Relaxed structures: Cd4Hg2S5Te

One point defect at a time was put into Cd4Hg2S5Te: S vacancy (site 3 of 5); Cd vacancy (site 1 of 4); S interstitial. The perfect cell has 24 atoms. Its lattice was held, and the atoms relaxed.

Cd4Hg2S5Te (P1), relaxed in PBE (VASP):
24
Lattice="0.0097 -4.2916 7.0014 -0.0097 -4.2916 -7.0014 11.1604 2.1458 0.0155" pbc="T T T"
S 2.378 -4.292 -6.144
Cd 2.235 -4.292 -3.576
Hg 9.919 -4.292 -3.562
Cd 6.439 -2.144 -3.548
S 1.173 -6.437 -2.626
Te 4.901 -4.29 -2.607
S 1.173 -2.146 -2.626
S 8.791 -2.146 -2.601
Cd 1.217 -6.438 -0.028
Cd 8.715 -6.438 -0.007
Cd 1.217 -2.146 -0.028
Cd 8.715 -2.147 -0.007
Hg 4.952 -4.291 0.21
Hg 4.952 0 0.21
S 9.916 -4.293 0.835
S 9.916 -0.001 0.835
S 6.294 -6.437 0.908
S 2.388 -4.292 0.858
S 6.294 -2.146 0.908
Cd 2.245 -4.292 3.425
Hg 9.929 -4.292 3.439
Cd 6.449 -2.144 3.454
Te 4.911 -4.29 4.394
S 8.801 -2.146 4.4

A neutral S vacancy (site 3 of 5) in Cd4Hg2S5Te (P1), 24-atom cell, relaxed in PBE (VASP):
23
Lattice="0.0097 -4.2916 7.0014 -0.0097 -4.2916 -7.0014 11.1604 2.1458 0.0155" pbc="T T T"
S 2.258 -4.297 -6.127
Cd 2.364 -4.271 -3.524
Hg 9.915 -4.155 -3.514
Cd 6.234 -2.034 -3.461
S 1.154 -6.402 -2.653
S 8.675 -2.021 -2.699
S 1.152 -2.126 -2.641
Te 4.908 -4.169 -2.27
Cd 8.978 -6.299 -0.151
Cd 8.591 -1.989 -0.096
Cd 1.231 -6.323 -0.047
Cd 1.125 -2.222 -0.014
Hg 4.592 -0.661 0.034
Hg 6.016 -5.46 0.653
S 2.399 -4.258 0.799
S 9.879 -4.129 0.784
S 9.814 0.107 0.831
S 6.268 -2.256 0.913
Cd 2.172 -4.276 3.307
Hg 9.953 -4.215 3.395
Cd 6.365 -1.816 3.391
S 8.75 -2.056 4.324
Te 4.831 -4.065 4.375

A neutral Cd vacancy (site 1 of 4) in Cd4Hg2S5Te (P1), 24-atom cell, spin-polarized, relaxed in PBE (VASP):
23
Lattice="0.0097 -4.2916 7.0014 -0.0097 -4.2916 -7.0014 11.1604 2.1458 0.0155" pbc="T T T"
S 2.379 -4.288 -6.13
Hg 9.855 -4.17 -3.679
Cd 2.232 -4.287 -3.551
Cd 6.563 -2.131 -3.609
S 1.159 -6.434 -2.621
Te 4.939 -4.286 -2.574
S 1.161 -2.144 -2.612
S 8.808 -2.146 -2.512
Cd 1.128 -6.451 -0.001
Cd 8.801 -6.432 -0.005
Cd 1.133 -2.137 0.013
Hg 4.934 -4.206 0.321
Hg 4.952 -0.098 0.318
S 9.872 -4.257 0.807
S 9.876 -0.017 0.813
S 6.271 -6.436 0.865
S 2.367 -4.299 0.858
S 6.31 -2.153 0.894
Hg 9.884 -4.443 3.306
Cd 2.214 -4.29 3.432
Cd 6.561 -2.144 3.394
Te 4.93 -4.287 4.423
S 8.878 -2.151 4.374

A neutral S interstitial in Cd4Hg2S5Te (P1), 24-atom cell, relaxed in PBE (VASP):
25
Lattice="0.0097 -4.2916 7.0014 -0.0097 -4.2916 -7.0014 11.1604 2.1458 0.0155" pbc="T T T"
S 2.273 -4.238 -6.197
S 6.458 -3.165 -5.589
Hg 9.88 -4.219 -3.694
Cd 2.272 -4.274 -3.635
Cd 6.251 -2.67 -3.06
S 1.117 -6.421 -2.7
S 1.116 -2.195 -2.672
S 8.717 -2.189 -2.556
Te 4.697 -4.831 -2.327
Cd 8.987 -6.166 -0.239
Cd 1.314 -6.324 -0.139
Cd 1.162 -2.101 -0.101
Hg 4.7 0.13 -0.085
Cd 8.742 -2.036 0.03
Hg 4.796 -3.972 0.374
S 9.903 0.169 0.738
S 10.104 -4.086 0.82
S 2.323 -4.185 0.891
S 6.318 -1.999 0.876
S 6.879 -5.453 1.047
Hg 9.834 -4.424 3.366
Cd 6.484 -2.338 3.373
Cd 2.14 -4.31 3.459
Te 4.889 -4.533 4.197
S 8.847 -2.148 4.246
